Relaxed structures: CrCoB

One point defect at a time was put into CrCoB: B vacancy; Cr vacancy; Co-on-Cr antisite. The perfect cell has 36 atoms. Its lattice was held, and the atoms relaxed.

CrCoB (Fmmm), spin-polarized, relaxed in PBEsol:
{"group": "Fmmm", "cell": {"a": 4.115, "b": 6.939, "c": 7.336}, "sites": [["B", "8f", 0.25, 0.25, 0.25], ["Co", "8i", 0, 0, 0.3342], ["Cr", "8h", 0, 0.1624, 0]]}

A neutral B vacancy in CrCoB (Fmmm), 36-atom cell, spin-polarized, relaxed in PBEsol:
{"group": "C222", "cell": {"a": 7.336, "b": 12.344, "c": 6.939}, "sites": [["B", "2b", 0, 0.5, 0], ["B", "2c", 0, 0.5, 0.5], ["B", "2d", 0, 0, 0.5], ["B", "4g", 0, 0.1699, 0], ["B", "4g", 0, 0.3344, 0], ["B", "4h", 0, 0.1683, 0.5], ["B", "4h", 0, 0.3345, 0.5], ["Co", "8l", 0.0822, 0.0843, 0.2497], ["Co", "8l", 0.0851, 0.2514, 0.7495], ["Co", "8l", 0.086, 0.4173, 0.249], ["Cr", "4k", 0.25, 0.25, 0.0889], ["Cr", "4k", 0.25, 0.25, 0.4133], ["Cr", "8l", 0.2433, 0.0817, 0.9144], ["Cr", "8l", 0.2474, 0.0826, 0.5893]]}

A neutral B vacancy in CrCoB (Fmmm), 36-atom cell, spin-polarized, relaxed in r2SCAN (doubtful):
{"group": "C222", "cell": {"a": 7.332, "b": 12.394, "c": 7.052}, "sites": [["B", "2b", 0, 0.5, 0], ["B", "2c", 0, 0.5, 0.5], ["B", "2d", 0, 0, 0.5], ["B", "4g", 0, 0.1708, 0], ["B", "4g", 0, 0.3347, 0], ["B", "4h", 0, 0.1648, 0.5], ["B", "4h", 0, 0.3372, 0.5], ["Co", "8l", 0.0811, 0.2511, 0.7491], ["Co", "8l", 0.0811, 0.0829, 0.2468], ["Co", "8l", 0.0851, 0.4174, 0.2479], ["Cr", "4k", 0.25, 0.25, 0.0879], ["Cr", "4k", 0.25, 0.25, 0.4181], ["Cr", "8l", 0.2445, 0.0844, 0.9137], ["Cr", "8l", 0.2485, 0.0828, 0.5864]]}

A neutral Cr vacancy in CrCoB (Fmmm), 36-atom cell, spin-polarized, relaxed in PBEsol:
{"group": "Cmm2", "cell": {"a": 7.336, "b": 12.344, "c": 6.939}, "sites": [["B", "4c", 0.25, 0.25, 0.2498], ["B", "4c", 0.25, 0.25, 0.7489], ["B", "8f", 0.2456, 0.0794, 0.2464], ["B", "8f", 0.2484, 0.0817, 0.7523], ["Co", "4d", 0.1625, 0, 0.4973], ["Co", "4d", 0.1627, 0.5, 0.0003], ["Co", "8f", 0.1656, 0.3335, 0.4984], ["Co", "8f", 0.1657, 0.1664, 0.0014], ["Cr", "2a", 0, 0, 0.8606], ["Cr", "2b", 0, 0.5, 0.3365], ["Cr", "2b", 0, 0.5, 0.6613], ["Cr", "4e", 0, 0.1634, 0.3361], ["Cr", "4e", 0, 0.165, 0.6615], ["Cr", "4e", 0, 0.3325, 0.1626], ["Cr", "4e", 0, 0.3328, 0.836]]}

A neutral Cr vacancy in CrCoB (Fmmm), 36-atom cell, spin-polarized, relaxed in r2SCAN (doubtful):
{"group": "Cmm2", "cell": {"a": 7.332, "b": 12.394, "c": 7.052}, "sites": [["B", "4c", 0.25, 0.25, 0.2499], ["B", "4c", 0.25, 0.25, 0.7484], ["B", "8f", 0.2458, 0.0787, 0.2447], ["B", "8f", 0.2496, 0.0817, 0.7509], ["Co", "4d", 0.1623, 0.5, 0.0018], ["Co", "4d", 0.1668, 0, 0.4962], ["Co", "8f", 0.1668, 0.3331, 0.5002], ["Co", "8f", 0.1688, 0.1663, 0.0033], ["Cr", "2a", 0, 0, 0.8623], ["Cr", "2b", 0, 0.5, 0.3349], ["Cr", "2b", 0, 0.5, 0.6615], ["Cr", "4e", 0, 0.161, 0.3327], ["Cr", "4e", 0, 0.164, 0.6641], ["Cr", "4e", 0, 0.3325, 0.1633], ["Cr", "4e", 0, 0.3325, 0.835]]}

A neutral Co-on-Cr antisite in CrCoB (Fmmm), 36-atom cell, spin-polarized, relaxed in PBEsol:
{"group": "Cmm2", "cell": {"a": 7.336, "b": 12.344, "c": 6.939}, "sites": [["B", "4c", 0.25, 0.25, 0.2503], ["B", "4c", 0.25, 0.25, 0.7502], ["B", "8f", 0.2447, 0.0805, 0.2482], ["B", "8f", 0.2494, 0.0826, 0.7503], ["Co", "2a", 0, 0, 0.1649], ["Co", "4d", 0.1628, 0.5, 0.999], ["Co", "4d", 0.1663, 0, 0.5008], ["Co", "8f", 0.1657, 0.3333, 0.4991], ["Co", "8f", 0.1664, 0.1667, 0.0014], ["Cr", "2a", 0, 0, 0.8367], ["Cr", "2b", 0, 0.5, 0.3368], ["Cr", "2b", 0, 0.5, 0.6607], ["Cr", "4e", 0, 0.1666, 0.6622], ["Cr", "4e", 0, 0.169, 0.3402], ["Cr", "4e", 0, 0.3335, 0.8366], ["Cr", "4e", 0, 0.3339, 0.1632]]}

A neutral Co-on-Cr antisite in CrCoB (Fmmm), 36-atom cell, spin-polarized, relaxed in r2SCAN (doubtful):
{"group": "Cmm2", "cell": {"a": 7.332, "b": 12.394, "c": 7.052}, "sites": [["B", "4c", 0.25, 0.25, 0.2487], ["B", "4c", 0.25, 0.25, 0.7495], ["B", "8f", 0.2439, 0.0811, 0.2473], ["B", "8f", 0.2495, 0.0831, 0.7492], ["Co", "2a", 0, 0, 0.1707], ["Co", "4d", 0.1657, 0, 0.5013], ["Co", "4d", 0.1661, 0.5, 0], ["Co", "8f", 0.1667, 0.1661, 0.0015], ["Co", "8f", 0.1673, 0.3335, 0.5002], ["Cr", "2a", 0, 0, 0.8375], ["Cr", "2b", 0, 0.5, 0.3335], ["Cr", "2b", 0, 0.5, 0.6619], ["Cr", "4e", 0, 0.1667, 0.6634], ["Cr", "4e", 0, 0.1691, 0.3381], ["Cr", "4e", 0, 0.3337, 0.8361], ["Cr", "4e", 0, 0.334, 0.1647]]}
